Li2CaMgBr5Cl (P1)

This crystal was modelled from Li2CaMgCl6 (R3) by replacing 83.3% of the Cl by Br in an ordered pattern.

Method
Structure relaxed by r2SCAN in our DFT code. Relaxed separately: PBEsol (our DFT code) and the machine-learned potential PET-MAD-S 1.6+D3(BJ).

Computing times, on virtual CPUs of a shared AMD EPYC server
Method | k-points | One run
r2SCAN (our DFT code) | 5×5×5 | 2.3 min on 1 CPU
PBEsol (our DFT code) | 5×5×5 | 91 s on 1 CPU
r2SCAN+D3(BJ) (our DFT code) | 5×5×5 | 90 s on 1 CPU
HSE06 (VASP) | 3×3×3 | not given
PET-MAD-S 1.6+D3(BJ) | n/a | under 1 s on 1 CPU
One run is the wall time to compute the 10-atom cell from scratch, at fixed geometry with those k-points, plus any analysis of its bands, orbitals and charges, which differs between methods.

The formation energy's elemental references include the Br2 molecule.

Structure
data_Li2CaMgBr5Cl
_symmetry_space_group_name_H-M 'P1'
_symmetry_Int_Tables_number 1
_cell_length_a 6.821
_cell_length_b 6.822
_cell_length_c 7.371
_cell_angle_alpha 90.98
_cell_angle_beta 116.52
_cell_angle_gamma 119.7
loop_
_atom_site_label
_atom_site_fract_x
_atom_site_fract_y
_atom_site_fract_z
Li1 0.9774 0.9761 0.9997
Li2 0.0092 0.503 0.4996
Mg1 0.6176 0.3165 0.9291
Br1 0.1378 0.2315 0.7069
Br2 0.8062 0.5803 0.7105
Br3 0.4827 0.9103 0.7063
Br4 0.0923 0.3838 0.193
Br5 0.4789 0.103 0.1957
Cl1 0.8022 0.7012 0.1862
Ca1 0.6195 0.8062 0.4088

Stability
At 0 K, r2SCAN finds no imaginary vibration at the zone centre.

Properties
Band gap (eV): r2SCAN gives 5.32, PBEsol gives 4.45
Formation energy (eV/atom): r2SCAN gives −2.034, PBEsol gives −1.839, PET-MAD-S 1.6+D3(BJ) gives −2.113
Volume per atom (Å³): r2SCAN gives 25.37, PBEsol gives 24.57, PET-MAD-S 1.6+D3(BJ) gives 24.64
Mean static permittivity: r2SCAN gives 9.0, PBEsol gives 9.0
Bulk modulus (GPa): PBEsol gives 28, PET-MAD-S 1.6+D3(BJ) gives 29

In r2SCAN the gap is direct; the valence edge is mainly Br p.